Crystal record: C4H4I2ZnN2 (Imma)

This crystal was derived from C4H4Br2HgN2 (C2/c) by replacing Br by I, then replacing Hg by Zn.

How was it computed?
rVV10: plane-wave DFT (our DFT code), gave the structure
HSE06+D3(BJ): hybrid DFT (our DFT code), at the rVV10 geometry
r2SCAN+D3(BJ): meta-GGA DFT (GPAW), at the rVV10 geometry

Computing times, on virtual CPUs of a shared AMD EPYC server
Method | k-points | One run
rVV10 (our DFT code) | 3×3×4 | 50 s on 1 CPU
r2SCAN+D3(BJ) (GPAW) | 3×3×4 | not given
TASK (GPAW) | 3×3×4 | not given
HSE06+D3(BJ) (our DFT code) | 2×2×2 | 72 s on 1 CPU
sX-LDA (VASP) | 2×2×2 | not given
One run is the wall time to compute the 26-atom cell from scratch, at fixed geometry with those k-points, plus any analysis of its bands, orbitals and charges, which differs between methods. Semilocal runs correct the energies, forces and stresses of HSE06+D3(BJ) (our DFT code) and sX-LDA (VASP) for a coarse k-mesh, and a single run's time leaves them out.

Spin-orbit coupling is left out of the properties listed below, though the crystal holds I. The formation energy's elemental references include diamond-cubic C and the I2 molecule. The HSE06+D3(BJ) k-mesh is coarse, which can put its gap about 0.05 eV off.

What does the calculation predict?
Band gap (eV): rVV10 gives 1.43, HSE06+D3(BJ) gives 2.58, r2SCAN+D3(BJ) gives 1.82
Formation energy (eV/atom): rVV10 gives −0.193
Volume per atom (Å³): rVV10 gives 15.01
Bulk modulus (GPa): rVV10 gives 19

In rVV10 the gap is indirect; the valence edge is mainly I p; the conduction edge is mainly C p and N p. The machine-learned potential PET-OMat-S+D3(BJ) has no result, as its relaxation didn't settle in 90 steps.

What is known of its stability?
At 0 K, rVV10 finds no imaginary vibration at the zone centre.

Where are the atoms?
data_C4H4I2ZnN2
_symmetry_space_group_name_H-M 'Imma'
_symmetry_Int_Tables_number 74
_cell_length_a 7.321
_cell_length_b 8.135
_cell_length_c 13.106
_cell_angle_alpha 90
_cell_angle_beta 90
_cell_angle_gamma 90
loop_
_atom_site_label
_atom_site_fract_x
_atom_site_fract_y
_atom_site_fract_z
H1 0.1692 0.25 0.5227
H2 0.1736 0.25 0.1488
C1 0.1826 0.75 0.0161
C2 0.0944 0.25 0.0786
N1 0.0915 0.75 0.1047
I1 0 0.0046 0.6756
Zn1 0.25 0.25 0.75